Relaxed structures from a DFT study of C on Zr's site in ZrO2 (P21/c); neutral, C relaxed off the site, like an interstitial beside a vacancy

They can include metastable forms, forms that only their symmetry keeps from distorting, and reference structures, such as a clean host or a free molecule. Many lattices were held, and may come from another functional.

A supercell with the defect (1 C, 48 O and 23 Zr atoms), relaxed in r2SCAN:
72
Lattice="6.0116 -5.229 -5.2649 6.0116 5.229 -5.2649 9.4467 0 5.2437" pbc="T T T"
O 11.198 1.447 -7.828
O 11.704 -1.446 -7.724
O 13.793 0.972 -7.442
O 8.463 0.828 -7.018
Zr 10.263 -0.222 -6.831
Zr 15.522 -0.242 -6.687
Zr 7.299 2.458 -6.368
O 14.214 -1.671 -6.144
O 9.088 3.474 -6.075
O 9.036 -1.799 -5.986
O 16.099 1.265 -5.396
O 10.88 1.301 -5.292
O 6.161 3.866 -5.29
O 6.288 -1.297 -5.143
O 16.55 -1.272 -5.135
O 11.425 -1.236 -5.149
O 13.34 1.586 -4.676
O 8.055 1.858 -4.365
O 8.085 -3.663 -4.313
Zr 14.975 -2.418 -4.178
Zr 9.932 -2.314 -4.172
Zr 9.831 2.774 -4.211
Zr 14.969 2.838 -4.208
Zr 4.746 -2.485 -4.137
Zr 6.907 0.215 -3.76
Zr 12.102 0.24 -3.737
Zr 17.232 0.242 -3.702
O 8.605 4.727 -3.56
O 8.668 -0.874 -3.466
C 8.094 -4.567 -3.411
O 13.792 -0.917 -3.447
O 18.885 -0.91 -3.411
O 10.488 -3.858 -2.76
O 5.344 1.301 -2.774
O 15.624 1.36 -2.781
O 10.516 1.348 -2.747
O 10.853 3.89 -2.553
O 16.104 -1.38 -2.526
O 5.872 -1.308 -2.545
O 11.01 -1.321 -2.534
O 12.816 -4.327 -1.875
O 12.9 0.969 -1.908
O 2.509 0.872 -1.82
O 7.685 0.886 -1.836
Zr 4.232 -0.209 -1.569
Zr 9.392 -0.215 -1.546
Zr 14.57 -0.228 -1.528
Zr 16.727 -2.855 -1.159
Zr 6.464 2.39 -1.168
Zr 6.391 -2.782 -1.132
Zr 11.681 -2.815 -1.112
Zr 11.668 2.384 -1.096
O 8.196 -1.744 -0.863
O 13.328 -1.659 -0.797
O 13.239 3.619 -0.778
O 15.124 -3.836 -0.279
O 15.234 1.231 -0.133
O 4.904 1.28 -0.125
O 10.069 1.274 -0.148
O 5.408 -1.282 0.083
O 10.52 -1.277 0.082
O 12.405 -3.509 0.797
O 7.249 1.725 0.772
O 12.437 1.698 0.754
Zr 14.173 2.901 1.081
Zr 6.068 0.242 1.51
Zr 11.245 0.198 1.487
O 7.716 -0.963 1.822
O 12.948 -0.919 1.812
O 9.65 1.324 2.44
O 10.117 -1.333 2.675
Zr 8.57 -0.218 3.752

A supercell with the defect (1 C, 96 O and 47 Zr atoms), relaxed in r2SCAN:
144
Lattice="-4.2939 10.4579 -5.2507 -4.2939 -10.4579 -5.2507 -6.8705 0 10.5227" pbc="T T T"
O -8.893 -1.445 -7.7
O -6.809 0.961 -7.41
O -6.927 -4.342 -7.068
Zr -10.312 -0.201 -6.816
Zr -8.146 -2.827 -6.38
Zr -8.212 2.441 -6.358
O -6.386 -1.67 -6.105
O -6.394 3.47 -6.09
O -4.612 -9.058 -5.492
O -4.54 -3.958 -5.373
O -4.508 1.239 -5.354
O -4.515 6.448 -5.357
O -9.701 1.27 -5.293
O -9.197 -1.263 -5.116
O -7.279 1.589 -4.615
O -7.352 -3.477 -4.44
O -7.342 6.95 -4.433
Zr -5.644 2.815 -4.169
Zr -5.576 -7.703 -4.132
Zr -10.773 -2.373 -4.149
Zr -5.637 -2.407 -4.131
Zr -5.581 8.128 -4.142
Zr -8.52 -5.013 -3.733
Zr -3.395 -5.014 -3.729
Zr -8.548 0.21 -3.727
Zr -3.356 0.221 -3.676
Zr -3.402 5.444 -3.73
Zr -8.536 5.464 -3.722
O -6.798 -6.105 -3.441
O -6.819 -0.9 -3.425
O -11.953 -0.85 -3.423
O -6.855 4.28 -3.43
O -4.972 6.523 -2.754
O -10.111 -3.879 -2.728
O -4.962 -3.87 -2.742
O -10.116 1.345 -2.708
O -4.971 1.346 -2.745
O -5.096 -8.988 -2.575
O -4.451 -6.517 -2.514
O -9.636 -1.334 -2.493
O -4.49 -1.339 -2.506
O -9.649 3.877 -2.495
O -4.482 3.883 -2.526
O -7.786 -4.34 -1.81
O -2.62 -4.342 -1.82
O -12.956 0.882 -1.774
O -7.757 0.92 -1.848
O -2.644 0.88 -1.803
O -7.786 6.101 -1.811
Zr -6.07 -5.444 -1.539
Zr -11.225 -0.198 -1.509
Zr -6.045 -0.216 -1.522
Zr -6.047 5.01 -1.531
Zr -8.966 -2.816 -1.105
Zr -3.805 -2.827 -1.078
Zr -8.956 2.397 -1.101
Zr -3.811 2.405 -1.097
Zr -8.957 7.636 -1.095
O -7.247 -6.954 -0.79
O -12.376 -1.755 -0.802
O -7.26 -1.722 -0.803
O -2.173 -1.673 -0.789
O -7.247 3.498 -0.798
O -2.112 3.523 -0.822
O -7.255 8.733 -0.791
O -12.415 3.45 -0.715
O -5.404 -3.97 -0.103
O -10.581 -3.915 -0.087
O -10.552 1.292 -0.086
O -5.401 1.278 -0.114
O -10.541 6.5 -0.099
O -5.396 6.505 -0.117
O -10.071 -6.462 0.119
O -4.901 -6.524 0.106
O -4.941 -1.27 0.124
O -10.066 -1.249 0.134
O -10.043 3.982 0.14
O -4.917 3.971 0.11
O -8.234 -8.696 0.836
O -8.231 -3.498 0.822
O -8.222 1.743 0.829
O -3.077 1.755 0.825
O -8.217 6.996 0.839
O -13.401 -3.38 0.91
O -13.367 1.565 0.979
Zr -6.501 -7.638 1.122
Zr -11.618 -2.454 1.056
Zr -6.489 -2.403 1.112
Zr -6.476 2.844 1.106
Zr -11.535 2.91 1.133
Zr -9.395 -5.02 1.541
Zr -9.393 0.232 1.532
Zr -4.253 0.225 1.528
Zr -9.381 5.498 1.565
O -12.842 -0.503 1.726
O -7.697 -0.888 1.823
O -2.551 -0.862 1.813
O -12.818 4.326 1.833
O -7.667 4.372 1.819
O -7.688 -6.122 1.86
C -13.361 0.659 1.88
O -10.956 -3.892 2.517
O -5.834 -3.898 2.523
O -5.855 1.345 2.509
O -10.972 1.373 2.543
O -10.984 6.595 2.536
O -10.602 -1.358 2.742
O -5.363 -1.356 2.741
O -5.335 3.884 2.736
O -10.465 9.13 2.715
O -10.505 -6.599 2.757
O -10.469 3.906 2.756
O -8.649 -4.383 3.471
O -8.68 0.838 3.471
O -3.538 0.861 3.458
O -8.655 6.095 3.492
Zr -6.914 -0.219 3.734
Zr -6.92 5.025 3.72
Zr -12.095 -5.454 3.754
Zr -6.92 -5.464 3.756
Zr -12.079 5.007 3.757
Zr -11.951 -0.258 3.868
Zr -9.907 -8.078 4.135
Zr -4.673 2.392 4.144
Zr -9.816 -2.869 4.173
Zr -9.81 2.408 4.176
Zr -9.88 7.688 4.186
O -8.117 -1.743 4.441
O -8.078 3.465 4.421
O -6.253 1.279 5.131
O -10.998 9.096 5.26
O -10.896 -6.499 5.39
O -10.894 -1.291 5.404
O -5.783 -1.262 5.358
O -10.935 3.92 5.383
O -9.067 -3.503 6.071
O -9.072 1.756 6.092
Zr -7.342 -2.388 6.366
Zr -7.337 2.837 6.355
Zr -5.108 0.215 6.773
O -8.509 4.389 7.044
O -8.521 -0.884 7.1
O -6.668 1.34 7.734
Zr -7.738 -0.212 9.05

A supercell with the defect (1 C, 48 O and 23 Zr atoms), relaxed in HSE06:
72
Lattice="5.9601 -5.2327 -5.182 5.9601 5.2327 -5.182 9.4124 0 5.2144" pbc="T T T"
O 11.118 1.458 -7.698
O 11.608 -1.457 -7.601
O 13.682 0.947 -7.281
O 8.382 0.811 -6.887
Zr 10.189 -0.213 -6.725
Zr 15.421 -0.239 -6.555
Zr 7.24 2.464 -6.262
O 14.135 -1.692 -6.043
O 9.032 3.458 -5.986
O 8.979 -1.814 -5.902
O 15.989 1.262 -5.265
O 10.808 1.303 -5.191
O 6.107 3.867 -5.205
O 6.234 -1.292 -5.066
O 11.348 -1.227 -5.059
O 16.447 -1.268 -5.024
O 13.231 1.627 -4.545
O 7.984 1.881 -4.264
O 8.02 -3.637 -4.205
Zr 4.698 -2.481 -4.073
Zr 14.879 -2.418 -4.077
Zr 9.866 -2.314 -4.093
Zr 9.764 2.772 -4.129
Zr 14.873 2.842 -4.105
Zr 6.861 0.215 -3.69
Zr 12.024 0.238 -3.65
Zr 17.124 0.244 -3.594
O 8.56 4.758 -3.507
O 13.729 -0.88 -3.384
O 8.625 -0.848 -3.414
C 8.041 -4.56 -3.331
O 18.79 -0.876 -3.334
O 10.421 -3.854 -2.682
O 5.306 1.303 -2.714
O 10.45 1.353 -2.67
O 15.53 1.372 -2.681
O 5.826 -1.306 -2.499
O 10.941 -1.324 -2.474
O 10.786 3.891 -2.495
O 16.008 -1.381 -2.448
O 12.718 -4.361 -1.779
O 2.473 0.855 -1.767
O 7.621 0.863 -1.765
O 12.801 0.937 -1.813
Zr 4.202 -0.201 -1.533
Zr 9.335 -0.211 -1.497
Zr 14.485 -0.223 -1.46
Zr 16.63 -2.853 -1.084
Zr 6.355 -2.773 -1.097
Zr 11.611 -2.813 -1.055
Zr 6.429 2.399 -1.133
Zr 11.597 2.388 -1.04
O 8.166 -1.768 -0.846
O 13.27 -1.689 -0.769
O 13.184 3.585 -0.753
O 15.043 -3.839 -0.207
O 15.152 1.23 -0.071
O 4.881 1.284 -0.1
O 10.009 1.272 -0.101
O 5.376 -1.274 0.099
O 10.463 -1.272 0.109
O 12.347 1.727 0.813
O 7.192 1.765 0.816
O 12.317 -3.477 0.855
Zr 14.094 2.893 1.117
Zr 6.043 0.244 1.516
Zr 11.184 0.199 1.514
O 7.704 -0.923 1.802
O 12.895 -0.887 1.818
O 9.604 1.334 2.457
O 10.071 -1.331 2.677
Zr 8.536 -0.212 3.744

A supercell with the defect (1 C, 48 O and 23 Zr atoms), relaxed in PBEsol:
72
Lattice="5.9911 -5.2155 -5.237 5.9911 5.2155 -5.237 9.3928 0 5.191" pbc="T T T"
O 11.156 1.445 -7.788
O 11.669 -1.436 -7.694
O 13.733 0.958 -7.399
O 8.43 0.82 -6.967
Zr 10.229 -0.224 -6.797
Zr 15.466 -0.244 -6.666
Zr 7.268 2.447 -6.332
O 14.162 -1.674 -6.131
O 9.057 3.456 -6.059
O 9.007 -1.797 -5.97
O 16.021 1.262 -5.371
O 10.833 1.299 -5.267
O 6.15 3.863 -5.26
O 6.275 -1.287 -5.124
O 16.494 -1.266 -5.128
O 11.386 -1.227 -5.136
O 13.277 1.603 -4.644
O 8.053 -3.635 -4.295
O 8.018 1.868 -4.334
Zr 14.917 -2.4 -4.174
Zr 9.895 -2.302 -4.159
Zr 9.794 2.778 -4.198
Zr 4.735 -2.466 -4.116
Zr 6.878 0.225 -3.741
Zr 12.044 0.248 -3.725
Zr 17.15 0.251 -3.699
O 8.586 4.718 -3.557
O 8.637 -0.857 -3.467
O 13.74 -0.894 -3.458
C 8.068 -4.549 -3.398
O 18.805 -0.893 -3.43
O 5.317 1.302 -2.754
O 15.545 1.364 -2.774
O 10.432 -3.843 -2.746
O 10.462 1.35 -2.735
O 10.817 3.881 -2.56
O 16.039 -1.374 -2.542
O 5.855 -1.303 -2.544
O 10.97 -1.316 -2.538
O 12.749 -4.331 -1.863
O 12.834 0.951 -1.896
O 2.496 0.861 -1.798
O 7.647 0.876 -1.821
Zr 4.221 -0.212 -1.565
Zr 9.356 -0.217 -1.551
Zr 14.51 -0.232 -1.541
Zr 16.644 -2.852 -1.174
Zr 6.431 2.382 -1.165
Zr 6.359 -2.777 -1.131
Zr 11.619 -2.811 -1.117
Zr 11.609 2.375 -1.105
O 8.165 -1.75 -0.883
O 13.273 -1.669 -0.827
O 13.186 3.598 -0.808
O 15.05 -3.827 -0.289
O 10.015 1.271 -0.153
O 15.151 1.232 -0.147
O 4.874 1.279 -0.124
O 5.386 -1.271 0.067
O 10.476 -1.269 0.059
O 12.37 1.711 0.745
O 12.336 -3.48 0.788
O 7.205 1.742 0.773
Zr 8.918 -2.374 1.036
Zr 14.106 2.899 1.05
Zr 11.183 0.209 1.461
Zr 6.031 0.25 1.493
O 7.684 -0.938 1.783
O 12.889 -0.9 1.764
O 9.593 1.326 2.416
O 10.07 -1.326 2.636
Zr 8.529 -0.217 3.711
